Relaxed structures: CdZn6S7

One point defect at a time was put into CdZn6S7: S vacancy (site 1 of 4); Zn vacancy (site 3 of 3); Cu interstitial. The perfect cell has 28 atoms. Its lattice was held, and the atoms relaxed.

A neutral S vacancy (site 1 of 4) in CdZn6S7 (C2), 28-atom cell, relaxed in r2SCAN:
27
Lattice="-6.0926 -2.7303 0.0038 -4.8688 2.7303 -8.5415 6.0926 -8.1908 -0.0038" pbc="T T T"
Cd -4.872 -5.878 -8.498
Cd -5.535 0.104 -8.196
S -6.78 -4.38 -7.869
Zn -2.425 -3.083 -7.279
Zn -8.355 -0.419 -7.324
S -4.269 -1.779 -6.674
S -4.148 -7.386 -6.623
Zn 0.037 -6.084 -6.227
Zn -6.043 -3.125 -6.025
S -1.742 -4.597 -5.582
S -7.885 -1.775 -5.461
Zn -3.581 -5.911 -4.88
Zn -3.645 -0.426 -4.903
S -5.426 -4.58 -4.285
S 0.643 -7.231 -4.238
Zn -1.203 -8.559 -3.689
Zn -1.141 -3.253 -3.705
S -3.001 -1.846 -3.11
S -3.013 -7.214 -3.015
Zn -4.808 -3.227 -2.465
Zn 1.183 -5.756 -2.432
S -6.656 -1.853 -1.963
S -0.639 -4.439 -1.773
Zn -2.508 -0.23 -1.583
Zn -2.47 -5.795 -1.208
S 1.949 -7.14 -0.652
S -4.269 -4.43 -0.563

A neutral S vacancy (site 1 of 4) in CdZn6S7 (C2), 28-atom cell, relaxed in PBEsol:
27
Lattice="-6.054 -2.7121 0.0033 -4.8386 2.7121 -8.485 6.054 -8.1363 -0.0033" pbc="T T T"
Cd -4.843 -5.84 -8.441
Cd -5.489 0.098 -8.159
S -6.737 -4.352 -7.818
Zn -8.266 -0.389 -7.293
Zn -2.415 -3.063 -7.235
S -4.117 -7.342 -6.587
S -4.248 -1.755 -6.638
Zn 0.04 -6.036 -6.184
Zn -6.007 -3.1 -5.985
S -1.733 -4.567 -5.548
S -7.836 -1.756 -5.432
Zn -3.563 -5.874 -4.853
Zn -3.62 -0.415 -4.869
S -5.395 -4.549 -4.259
S 0.633 -7.183 -4.211
Zn -1.203 -8.507 -3.661
Zn -1.139 -3.231 -3.682
S -2.983 -1.837 -3.093
S -3 -7.165 -2.994
Zn 1.174 -5.723 -2.414
Zn -4.778 -3.206 -2.448
S -6.614 -1.842 -1.946
S -0.638 -4.405 -1.754
Zn -2.479 -0.261 -1.534
Zn -2.462 -5.757 -1.198
S 1.933 -7.098 -0.645
S -4.254 -4.403 -0.551

A neutral Zn vacancy (site 3 of 3) in CdZn6S7 (C2), 28-atom cell, spin-polarized, relaxed in r2SCAN:
27
Lattice="-6.0926 -2.7303 0.0038 -4.8688 2.7303 -8.5415 6.0926 -8.1908 -0.0038" pbc="T T T"
Cd -4.821 -5.912 -8.488
Cd -4.867 -0.286 -8.528
S -6.782 -4.391 -7.897
S -6.845 1.084 -7.884
Zn -2.432 -3.102 -7.303
S -4.199 -7.368 -6.568
S -4.261 -1.828 -6.598
Zn -0.013 -5.857 -6.09
Zn -6.157 -3.089 -6.052
S -1.848 -4.489 -5.495
S -7.955 -1.763 -5.463
Zn -3.653 -5.895 -4.889
Zn -3.635 -0.381 -4.862
S 0.598 -7.253 -4.272
S -5.485 -4.526 -4.292
Zn -1.244 -8.6 -3.711
Zn -1.233 -3.131 -3.684
S -3.033 -1.756 -3.051
S -3.026 -7.211 -3.046
Zn 1.24 -5.85 -2.508
Zn -4.827 -3.171 -2.477
S -0.607 -10.041 -1.964
S -0.612 -4.55 -1.939
Zn -2.473 -5.807 -1.236
Zn -2.424 -0.398 -1.217
S 1.93 -7.108 -0.664
S -4.127 -4.338 -0.639

A neutral Zn vacancy (site 3 of 3) in CdZn6S7 (C2), 28-atom cell, spin-polarized, relaxed in PBEsol (doubtful):
27
Lattice="-6.054 -2.7121 0.0033 -4.8386 2.7121 -8.485 6.054 -8.1363 -0.0033" pbc="T T T"
Cd -4.837 -0.269 -8.47
Cd -4.797 -5.873 -8.422
S -6.74 -4.36 -7.842
S -6.831 1.046 -7.818
Zn -2.419 -3.081 -7.253
S -4.137 -7.343 -6.55
S -4.238 -1.809 -6.554
Zn 0.001 -5.816 -6.067
Zn -6.129 -3.058 -5.999
S -1.832 -4.465 -5.461
S -7.916 -1.72 -5.471
Zn -3.638 -5.865 -4.878
Zn -3.593 -0.365 -4.833
S -5.447 -4.496 -4.263
S 0.593 -7.205 -4.247
Zn -1.238 -8.559 -3.697
Zn -1.224 -3.109 -3.66
S -3.008 -7.162 -3.029
S -3.015 -1.745 -3.029
Zn 1.231 -5.811 -2.491
Zn -4.795 -3.157 -2.453
S -0.603 -9.972 -1.942
S -0.611 -4.516 -1.916
Zn -2.47 -5.764 -1.224
Zn -2.399 -0.406 -1.195
S 1.915 -7.069 -0.657
S -4.098 -4.288 -0.599

A neutral Cu interstitial in CdZn6S7 (C2), 28-atom cell, relaxed in r2SCAN:
29
Lattice="-6.0926 -2.7303 0.0038 -4.8688 2.7303 -8.5415 6.0926 -8.1908 -0.0038" pbc="T T T"
Cd -4.841 -5.8 -8.521
Cu -4.86 2.334 -8.515
S -6.794 -4.379 -7.866
S -6.875 1.072 -7.866
Zn -2.417 -3.109 -7.298
Zn -8.581 -0.442 -7.28
S -4.245 -1.854 -6.583
S -4.258 -7.258 -6.491
Zn -0.054 -5.841 -6.006
Zn -6.109 -3.125 -6.034
S -1.842 -4.453 -5.478
S -7.938 -1.784 -5.501
Zn -3.64 -0.406 -4.864
Zn -3.63 -5.777 -4.779
S 0.621 -7.264 -4.289
S -5.5 -4.496 -4.25
Zn -1.241 -8.562 -3.759
Zn -1.227 -3.108 -3.674
S -3.013 -7.23 -3.069
S -3.033 -1.75 -3.05
Zn 1.263 -5.853 -2.536
Zn -4.838 -3.113 -2.511
S -0.636 -10.003 -1.988
S -0.602 -4.587 -1.987
Zn 3.614 -8.567 -1.265
Zn -2.366 -5.92 -1.27
S 1.944 -7.076 -0.67
S -4.102 -4.439 -0.707
Cd -0.017 -3.175 -0.009

A neutral Cu interstitial in CdZn6S7 (C2), 28-atom cell, relaxed in PBEsol:
29
Lattice="-6.054 -2.7121 0.0033 -4.8386 2.7121 -8.485 6.054 -8.1363 -0.0033" pbc="T T T"
Cd -4.813 -5.759 -8.474
Cu -4.847 2.328 -8.477
S -6.748 -4.353 -7.811
S -6.822 1.053 -7.814
Zn -2.402 -3.092 -7.252
Zn -8.523 -0.45 -7.227
S -4.22 -7.213 -6.468
S -4.216 -1.841 -6.539
Zn -0.044 -5.803 -5.977
Zn -6.068 -3.104 -5.991
S -7.886 -1.776 -5.457
S -1.822 -4.426 -5.445
Zn -3.603 -5.735 -4.757
Zn -3.617 -0.405 -4.825
S 0.62 -7.211 -4.262
S -5.462 -4.469 -4.221
Zn -1.238 -8.488 -3.738
Zn -1.22 -3.088 -3.649
S -3.005 -7.173 -3.047
S -3.013 -1.742 -3.024
Zn 1.25 -5.814 -2.515
Zn -4.813 -3.09 -2.489
S -0.635 -9.926 -1.981
S -0.605 -4.554 -1.967
Zn 3.602 -8.512 -1.251
Zn -2.357 -5.879 -1.253
S 1.933 -7.035 -0.665
S -4.094 -4.409 -0.69
Cd -0.019 -3.16 -0.004
